Hexagonal AlP2N3 from first principles

AlP2N3 was modelled from AlB2N3 (P-6m2; itself made from BN by substitution) by replacing B by P.

Method
VASP relaxed the cell in PBE+D3(BJ), with PBE PAW potentials (N, Al, P), a 520 eV cutoff, Gaussian smearing of 0.1 eV.

Computing times, on virtual CPUs of a shared server
Method | k-points | One run
PBE+D3(BJ) (VASP) | 13×13×2 | 85 s on 1 CPU
r2SCAN+rVV10 (VASP) | 13×13×2 | 18 min on 1 CPU
One run is the wall time to compute the 12-atom cell from scratch, at fixed geometry with those k-points, plus any analysis of its bands, orbitals and charges, which differs between methods.

The cell's proportions changed by 38% as it relaxed. A machine-learned potential finds that this structure, once disturbed, distorts and gains at least 456 meV per atom. The density of states is a broadened average over interpolated bands, and can be 20% or more from the value at the Fermi level itself. The formation energy's elemental references include orthorhombic P.

Properties
Property | PBE+D3(BJ)
Formation energy (eV/atom) | 0.097
Volume per atom (Å³) | 11.65
Density of states within 0.4 eV of E_F (states/eV per atom) | 0.29

It has no band gap in PBE+D3(BJ), and the states at the Fermi level are mainly N p and P p. The hybrid HSE06 in the program VASP has no result, as it failed a test of convergence.

Stability
In PBE+D3(BJ) it is unstable against its elements.

Structure
The crystal is hexagonal (P-6m2). Its primitive cell in extended XYZ format, in Å:
12
Lattice="3.1147 0 0 -1.5573 2.6974 0 0 0 16.6388" pbc="T T T"
P 0 0 0
P 0 0 8.319
P 0 0 6.028
P 0 0 10.61
N 1.557 0.899 0
N 0 1.798 2.938
N 1.557 0.899 5.802
N 0 1.798 8.319
N 1.557 0.899 10.837
N 0 1.798 13.7
Al 0 0 2.776
Al 0 0 13.863